Relaxed structures: HfCl4

In HfCl4, one Cl atom in 24 (2-fold site) was replaced by S or Se. All runs used one cell of 30 atoms, in which the atoms and the lattice relaxed.

S substituting for Cl (2-fold site) in HfCl4 (P-1), 1 in 24, spin-polarized, relaxed in PBE+D3(BJ) (VASP):
30
Lattice="-1.9295 7.3248 5.8665 -6.3645 -7.3639 0.0569 4.3382 -7.319 5.8197" pbc="T T T"
Hf -3.683 -4.865 1.469
Cl -2.531 0.957 2.846
Cl -2.665 -6.357 2.916
Cl -2.642 -2.883 2.932
S -5.656 -4.462 2.993
Cl 0.717 -4.471 2.951
Cl 0.538 -0.984 3.036
Hf -4.583 -2.548 4.433
Hf 1.679 -2.467 4.391
Cl 2.824 -8.285 5.711
Cl -3.53 -8.358 5.796
Cl 2.624 -4.476 5.835
Cl -3.455 -1.001 5.758
Cl -0.291 -10.172 5.888
Cl -3.688 -4.53 5.86
Cl -0.262 -2.859 5.877
Cl -6.692 0.974 5.927
Cl -0.438 1.035 5.929
Cl -3.635 2.888 5.867
Cl -0.498 -6.334 5.975
Cl -6.526 -2.839 5.992
Hf 0.675 -4.87 7.322
Hf -5.65 -4.878 7.366
Cl -4.48 -6.373 8.685
Cl 1.646 -2.865 8.746
Cl -1.503 -8.54 8.81
Cl -1.251 -4.453 8.818
Cl -4.664 -2.916 8.843
Cl -1.446 -0.985 8.914
Hf -0.27 -2.453 10.26

Se substituting for Cl (2-fold site) in HfCl4 (P-1), 1 in 24, spin-polarized, relaxed in PBE+D3(BJ) (VASP):
30
Lattice="-1.941 7.3379 5.8874 -6.3861 -7.3649 0.0473 4.3547 -7.3149 5.8155" pbc="T T T"
Hf -3.659 -4.901 1.446
Cl -2.594 0.947 2.845
Cl -2.623 -6.38 2.889
Cl 0.728 -4.449 2.948
Cl -2.674 -2.905 2.928
Se -5.791 -4.561 2.999
Cl 0.542 -0.967 3.046
Hf -4.604 -2.52 4.435
Hf 1.684 -2.455 4.399
Cl 2.834 -8.281 5.704
Cl -3.548 -8.352 5.802
Cl 2.612 -4.472 5.842
Cl -3.436 -1.008 5.766
Cl -0.273 -10.19 5.879
Cl -3.706 -4.51 5.876
Cl -0.267 -2.841 5.874
Cl -6.66 0.959 5.904
Cl -3.63 2.905 5.869
Cl -0.518 -6.313 5.96
Cl -6.531 -2.796 6.019
Cl -0.435 1.067 5.957
Hf 0.649 -4.858 7.319
Hf -5.662 -4.846 7.383
Cl -4.503 -6.347 8.704
Cl 1.635 -2.852 8.743
Cl -1.486 -8.482 8.825
Cl -1.266 -4.428 8.819
Cl -4.683 -2.892 8.872
Cl -1.445 -0.964 8.93
Hf -0.27 -2.436 10.272
